Computed properties of CaZnFe4O8 (R3m)

The starting structure is that of MgZnFe4O8 (R3m), with Mg replaced by Ca.

Method
VASP relaxed the cell in PBE, with PBE PAW potentials (O, Ca_sv, Fe, Zn), a 520 eV cutoff, Gaussian smearing of 0.1 eV. A copy was also relaxed with the machine-learned potential SevenNet-0.

Computing times, on virtual CPUs of a shared server
Method | k-points | One run
PBE (VASP) | 7×7×7 | 2.6 min on 8 CPUs
SevenNet-0 | n/a | under 1 s on 1 CPU
One run is the wall time to compute the 14-atom cell from scratch, at fixed geometry with those k-points, plus any analysis of its bands, orbitals and charges, which differs between methods.

The density of states is a broadened average over interpolated bands, and can be 20% or more from the value at the Fermi level itself. PBE often misses the gap of magnetic compounds like this one. Bulk CaZnFe4O8 was computed with one antiparallel order, which can lower its symmetry. At its relaxed geometry under PBE, the parallel order ends about 250 meV per magnetic atom higher, and no other order was tried.

Structure
The crystal is trigonal, R3m (No. 160, hexagonal axes), with a = 5.945 Å, c = 15.483 Å. Its sites are O 3a (0, 0, 0.8747), 9b (0.3517, 0.1759, 0.0591), 3a (0, 0, 0.3674), 9b (0.1703, 0.3407, 0.1938); Ca 3a (0, 0, 0.6258); Fe 9b (0.0004, 0.5002, 0.1251), 3a (0, 0, 0.2434); Zn 3a (0, 0, 0.0048).

Stability
At 0 K, SevenNet-0 finds no imaginary vibration at the zone centre.

Properties
Property | PBE | SevenNet-0
Formation energy (eV/atom) | −1.481 | n/a
Spin moment per atom (μB) | 0.57 | n/a
Volume per atom (Å³) | 11.28 | 11.81
Bulk modulus (GPa) | n/a | 134
Density of states within 0.4 eV of E_F (states/eV per atom) | 0.47 | n/a

It has no band gap in PBE, and the states at the Fermi level are mainly Fe d. The force field rigid-ion Morse disagrees on the bulk modulus, giving 181 GPa.